Relaxed structures: IrMoO5

Biaxial strain was applied to IrMoO5 in the (001) plane. Positive strain is tensile. Indices refer to the conventional cell of the ordered crystal (Amm2). The atoms and the rest of the lattice relaxed, so that the only stress is the imposed one.

IrMoO5 (Amm2), +1.6% biaxial strain in the (001) plane, relaxed in PBEsol (VASP):
{"group": "Amm2", "cell": {"a": 3.815, "b": 3.967, "c": 12.261}, "sites": [["Ir", "2a", 0, 0, 0.8477], ["Mo", "2a", 0, 0, 0.1494], ["O", "2a", 0, 0, 0.0048], ["O", "2a", 0, 0, 0.3154], ["O", "2a", 0, 0, 0.681], ["O", "2b", 0.5, 0, 0.1541], ["O", "2b", 0.5, 0, 0.8476]]}
